Relaxed structures: IrSbTe

In IrSbTe, every Te atom was replaced by S or Se. Each began in the structure of IrSbTe, and the atoms and the lattice relaxed within its symmetry.

IrSbS (P21/c), relaxed in PBEsol (VASP):
{"group": "P2_1/c", "cell": {"a": 6.218, "b": 6.03, "c": 6.22, "beta": 103.37}, "sites": [["Ir", "4e", 0.2688, 0.5147, 0.7583], ["S", "4e", 0.3591, 0.6239, 0.145], ["Sb", "4e", 0.1485, 0.1252, 0.8541]]}

IrSbSe (P21/c), relaxed in PBEsol (VASP):
{"group": "P2_1/c", "cell": {"a": 6.399, "b": 6.19, "c": 6.395, "beta": 103.75}, "sites": [["Ir", "4e", 0.2584, 0.5057, 0.7541], ["Sb", "4e", 0.1425, 0.1292, 0.8587], ["Se", "4e", 0.3576, 0.6268, 0.1449]]}

IrSbSe (P21/c), held on the lattice of IrSbTe, relaxed in r2SCAN (VASP):
{"group": "P2_1/c", "cell": {"a": 6.698, "b": 6.439, "c": 6.686, "beta": 104.83}, "sites": [["Ir", "4e", 0.2516, 0.0004, 0.2516], ["Sb", "4e", 0.1409, 0.1273, 0.8604], ["Se", "4e", 0.3557, 0.6259, 0.1479]]}

IrSbSe (P21/c), held on the lattice of IrSbTe, relaxed in PBEsol (VASP):
{"group": "P2_1/c", "cell": {"a": 6.65, "b": 6.403, "c": 6.638, "beta": 104.49}, "sites": [["Ir", "4e", 0.2548, 0.5023, 0.7528], ["Sb", "4e", 0.1406, 0.1289, 0.8607], ["Se", "4e", 0.3579, 0.6266, 0.1451]]}
